Computed properties of PtPd8Zn2 (C2/m)

The starting structure is a calculated one from the Alexandria database (agm005902340).

We optimised the atoms and lattice with plane-wave r2SCAN in VASP, keeping the symmetry. For comparison we relaxed it with PBEsol (VASP) and the machine-learned potential SevenNet-0.

Computing times, on virtual CPUs of a shared Intel Xeon server
Method | k-points | One run
r2SCAN (VASP) | 9×9×6 | 6.3 min on 16 CPUs
PBEsol (VASP) | 9×9×6 | 4.2 min on 4 CPUs
mBEEF (VASP) | 9×9×6 | 7.9 min on 12 CPUs
SevenNet-0 | n/a | under 1 s on 1 CPU
One run is the wall time to compute the 11-atom cell from scratch, at fixed geometry with those k-points, plus any analysis of its bands, orbitals and charges, which differs between methods.

The density of states is a broadened average over interpolated bands, and can be 20% or more from the value at the Fermi level itself.

The crystal is monoclinic (C2/m). Its primitive cell in POSCAR format:
PtPd8Zn2
1.0
7.0107 -1.9585 0.0018
7.0107 1.9585 0.0018
-1.5998 0 5.8919
Zn Pd Pt
2 8 1
Direct
0.3624 0.3624 0.817
0.6376 0.6376 0.183
0.091 0.091 0.4502
0.909 0.909 0.5498
0.1824 0.1824 0.9112
0.8176 0.8176 0.0888
0.2722 0.2722 0.3662
0.7278 0.7278 0.6338
0.4554 0.4554 0.2651
0.5446 0.5446 0.7349
0 0 0

Property | Method and value
Formation energy (eV/atom) | r2SCAN gives −0.266, PBEsol gives −0.247, SevenNet-0 gives −0.245
Volume per atom (Å³) | r2SCAN gives 14.71, PBEsol gives 14.33, SevenNet-0 gives 15.19
Bulk modulus (GPa) | SevenNet-0 gives 164
Density of states within 0.4 eV of E_F (states/eV per atom) | r2SCAN gives 0.93, PBEsol gives 0.98

It has no band gap in r2SCAN, and the states at the Fermi level are mainly Pd d.

At 0 K, SevenNet-0 finds no imaginary vibration in a supercell of 22 atoms.